Relaxed structures: VTa4NbC6

One point defect at a time was put into VTa4NbC6: V vacancy; V-on-Ta antisite (site 1 of 2). The perfect cell has 48 atoms. Its lattice was held, and the atoms relaxed.

VTa4NbC6 (P-3m1), relaxed in PBEsol:
{"group": "P-3m1", "cell": {"a": 3.114, "c": 15.16}, "sites": [["C", "2c", 0, 0, 0.2559], ["C", "2d", "1/3", "2/3", 0.4244], ["C", "2d", "1/3", "2/3", 0.9138], ["Nb", "1a", 0, 0, 0], ["Ta", "2d", "1/3", "2/3", 0.1695], ["Ta", "2d", "1/3", "2/3", 0.6581], ["V", "1b", 0, 0, 0.5]]}

VTa4NbC6 (P-3m1), relaxed in r2SCAN+SOC:
{"group": "P-3m1", "cell": {"a": 3.131, "c": 15.248}, "sites": [["C", "2c", 0, 0, 0.2557], ["C", "2d", "1/3", "2/3", 0.4234], ["C", "2d", "1/3", "2/3", 0.9134], ["Nb", "1a", 0, 0, 0], ["Ta", "2d", "1/3", "2/3", 0.1694], ["Ta", "2d", "1/3", "2/3", 0.6581], ["V", "1b", 0, 0, 0.5]]}

A neutral V vacancy in VTa4NbC6 (P-3m1), 48-atom cell, relaxed in r2SCAN:
{"group": "P-3m1", "cell": {"a": 6.264, "c": 15.25}, "sites": [["C", "2c", 0, 0, 0.2567], ["C", "2d", "1/3", "2/3", 0.0873], ["C", "2d", "1/3", "2/3", 0.5756], ["C", "6i", 0.0017, 0.5008, 0.7442], ["C", "6i", 0.1673, 0.3346, 0.9131], ["C", "6i", 0.1711, 0.3423, 0.4224], ["Nb", "1a", 0, 0, 0], ["Nb", "3e", 0, 0.5, 0], ["Ta", "2d", "1/3", "2/3", 0.3369], ["Ta", "2d", "1/3", "2/3", 0.8274], ["Ta", "6i", 0.1633, 0.3267, 0.6532], ["Ta", "6i", 0.166, 0.332, 0.169], ["V", "3f", 0, 0.5, 0.5]]}

A neutral V vacancy in VTa4NbC6 (P-3m1), 48-atom cell, relaxed in PBEsol:
{"group": "P-3m1", "cell": {"a": 6.229, "c": 15.16}, "sites": [["C", "2c", 0, 0, 0.257], ["C", "2d", "1/3", "2/3", 0.0869], ["C", "2d", "1/3", "2/3", 0.5749], ["C", "6i", 0.0014, 0.5007, 0.7437], ["C", "6i", 0.1672, 0.3345, 0.9134], ["C", "6i", 0.1703, 0.3406, 0.4238], ["Nb", "1a", 0, 0, 0], ["Nb", "3e", 0, 0.5, 0], ["Ta", "2d", "1/3", "2/3", 0.3378], ["Ta", "2d", "1/3", "2/3", 0.8277], ["Ta", "6i", 0.1637, 0.3275, 0.6537], ["Ta", "6i", 0.1662, 0.3323, 0.1695], ["V", "3f", 0, 0.5, 0.5]]}

A neutral V vacancy in VTa4NbC6 (P-3m1), 48-atom cell, relaxed in r2SCAN+SOC:
{"group": "P-3m1", "cell": {"a": 6.262, "c": 15.248}, "sites": [["C", "2c", 0, 0, 0.2567], ["C", "2d", "1/3", "2/3", 0.0873], ["C", "2d", "1/3", "2/3", 0.5757], ["C", "6i", 0.0017, 0.5009, 0.7442], ["C", "6i", 0.1673, 0.3346, 0.913], ["C", "6i", 0.1711, 0.3423, 0.4223], ["Nb", "1a", 0, 0, 0], ["Nb", "3e", 0, 0.5, 0], ["Ta", "2d", "1/3", "2/3", 0.3368], ["Ta", "2d", "1/3", "2/3", 0.8273], ["Ta", "6i", 0.1633, 0.3266, 0.6532], ["Ta", "6i", 0.166, 0.332, 0.1691], ["V", "3f", 0, 0.5, 0.5]]}

A neutral V-on-Ta antisite (site 1 of 2) in VTa4NbC6 (P-3m1), 48-atom cell, relaxed in r2SCAN:
{"group": "P3m1", "cell": {"a": 6.264, "c": 15.25}, "sites": [["C", "1a", 0, 0, 0.4212], ["C", "1a", 0, 0, 0.9139], ["C", "1b", "1/3", "2/3", 0.2553], ["C", "1b", "1/3", "2/3", 0.745], ["C", "1c", "2/3", "1/3", 0.0868], ["C", "1c", "2/3", "1/3", 0.5759], ["C", "3d", 0.0005, 0.5002, 0.9146], ["C", "3d", 0.0019, 0.501, 0.423], ["C", "3d", 0.1652, 0.3303, 0.0884], ["C", "3d", 0.1662, 0.3323, 0.5766], ["C", "3d", 0.3324, 0.1662, 0.2542], ["C", "3d", 0.3352, 0.1676, 0.7446], ["Nb", "1b", "1/3", "2/3", 0.0015], ["Nb", "3d", 0.3274, 0.1637, 0.002], ["Ta", "1a", 0, 0, 0.6618], ["Ta", "1c", "2/3", "1/3", 0.3475], ["Ta", "1c", "2/3", "1/3", 0.8304], ["Ta", "3d", 0.001, 0.5005, 0.6573], ["Ta", "3d", 0.1644, 0.3289, 0.3384], ["Ta", "3d", 0.1658, 0.3316, 0.8312], ["Ta", "3d", 0.5002, 0.0004, 0.17], ["V", "1a", 0, 0, 0.1632], ["V", "1b", "1/3", "2/3", 0.4944], ["V", "3d", 0.3128, 0.1564, 0.5007]]}

A neutral V-on-Ta antisite (site 1 of 2) in VTa4NbC6 (P-3m1), 48-atom cell, relaxed in PBEsol:
{"group": "P3m1", "cell": {"a": 6.229, "c": 15.16}, "sites": [["C", "1a", 0, 0, 0.4219], ["C", "1a", 0, 0, 0.9144], ["C", "1b", "1/3", "2/3", 0.2555], ["C", "1b", "1/3", "2/3", 0.7449], ["C", "1c", "2/3", "1/3", 0.0865], ["C", "1c", "2/3", "1/3", 0.5744], ["C", "3d", 0.0005, 0.5002, 0.9151], ["C", "3d", 0.0009, 0.5004, 0.4238], ["C", "3d", 0.1645, 0.329, 0.0883], ["C", "3d", 0.1664, 0.3329, 0.5758], ["C", "3d", 0.3309, 0.1655, 0.254], ["C", "3d", 0.3349, 0.1675, 0.7444], ["Nb", "1b", "1/3", "2/3", 0.0013], ["Nb", "3d", 0.3288, 0.1644, 0.0019], ["Ta", "1a", 0, 0, 0.6607], ["Ta", "1c", "2/3", "1/3", 0.3454], ["Ta", "1c", "2/3", "1/3", 0.8308], ["Ta", "3d", 0.0009, 0.5004, 0.6575], ["Ta", "3d", 0.1649, 0.3297, 0.339], ["Ta", "3d", 0.1661, 0.3322, 0.831], ["Ta", "3d", 0.5001, 0.0003, 0.1699], ["V", "1a", 0, 0, 0.1654], ["V", "1b", "1/3", "2/3", 0.496], ["V", "3d", 0.3158, 0.1579, 0.5002]]}

A neutral V-on-Ta antisite (site 1 of 2) in VTa4NbC6 (P-3m1), 48-atom cell, relaxed in r2SCAN+SOC:
{"group": "P3m1", "cell": {"a": 6.262, "c": 15.248}, "sites": [["C", "1a", 0, 0, 0.4211], ["C", "1a", 0, 0, 0.9139], ["C", "1b", "1/3", "2/3", 0.2553], ["C", "1b", "1/3", "2/3", 0.745], ["C", "1c", "2/3", "1/3", 0.0869], ["C", "1c", "2/3", "1/3", 0.576], ["C", "3d", 0.0005, 0.5003, 0.9146], ["C", "3d", 0.002, 0.501, 0.423], ["C", "3d", 0.1652, 0.3304, 0.0885], ["C", "3d", 0.1662, 0.3323, 0.5766], ["C", "3d", 0.3324, 0.1662, 0.2542], ["C", "3d", 0.3353, 0.1676, 0.7446], ["Nb", "1b", "1/3", "2/3", 0.0016], ["Nb", "3d", 0.3275, 0.1637, 0.002], ["Ta", "1a", 0, 0, 0.662], ["Ta", "1c", "2/3", "1/3", 0.3476], ["Ta", "1c", "2/3", "1/3", 0.8302], ["Ta", "3d", 0.0009, 0.5005, 0.6573], ["Ta", "3d", 0.1644, 0.3289, 0.3384], ["Ta", "3d", 0.1658, 0.3317, 0.8312], ["Ta", "3d", 0.5002, 0.0005, 0.1701], ["V", "1a", 0, 0, 0.163], ["V", "1b", "1/3", "2/3", 0.4943], ["V", "3d", 0.3127, 0.1563, 0.5007]]}
